Crystal record: Ca2HfTiSb4 (P21/m)

Ca2HfTiSb4 was modelled from CaTiSb2 (R-3m) by making a 2 + 2 superlattice of Ti and Hf (10-10) planes (on the ordered crystal's own axes).

How was it computed?
VASP relaxed the cell in r2SCAN, with PBE PAW potentials (Ca_sv, Ti_sv, Sb, Hf_pv), a 450 eV cutoff, Gaussian smearing of 0.1 eV. That geometry also served for the hybrid HSE06 (VASP). A copy was also relaxed with PBEsol (VASP) and the machine-learned potential PET-OMat-S.

Computing times, on virtual CPUs of a shared Intel Xeon server
Method | k-points | One run
r2SCAN (VASP) | 8×4×3 | 4.3 min on 12 CPUs
PBEsol (VASP) | 8×4×3 | 4.4 min on 8 CPUs
r2SCAN-L (VASP) | 8×4×3 | 7.3 min on 6 CPUs
HSE06 (VASP) | 8×4×4 | 1.9 h on 16 CPUs
PET-OMat-S | n/a | under 1 s on 1 CPU
One run is the wall time to compute the 16-atom cell from scratch, at fixed geometry with those k-points, plus any analysis of its bands, orbitals and charges, which differs between methods. HSE06 (VASP) takes its exact exchange from every second k-point along each axis.

HSE06 tends to make a metal's bands too wide and its moments too large, so a GGA is often nearer to measurement. The density of states is a broadened average over interpolated bands, and can be 20% or more from the value at the Fermi level itself.

Where are the atoms?
Monoclinic, P21/m (No. 11), with a = 8.730 Å, b = 4.155 Å, c = 12.051 Å, β = 93.8°
Ca 2e (0.376, 1/4, 0.3751), 2e (0.126, 3/4, 0.1251)
Hf 2e (0.373, 1/4, 0.8731)
Ti 2e (0.123, 3/4, 0.6227)
Sb 2e (0.860, 1/4, 0.1390), 2e (0.348, 1/4, 0.6318), 2e (0.393, 1/4, 0.1166), 2e (0.100, 3/4, 0.3878)

What does the calculation predict?
Method | Formation energy (eV/atom) | Volume per atom (Å³) | Bulk modulus (GPa) | Density of states within 0.4 eV of E_F (states/eV per atom)
r2SCAN | −0.845 | 27.26 | n/a | 0.32
HSE06 | n/a | n/a | n/a | 0.20
PBEsol | −0.703 | 26.15 | n/a | 0.39
PET-OMat-S | −0.670 | 27.36 | 55 | n/a

It has no band gap in r2SCAN. It has none in HSE06 either.

What is known of its stability?
At 0 K, PET-OMat-S finds no imaginary vibration in a supercell of 32 atoms.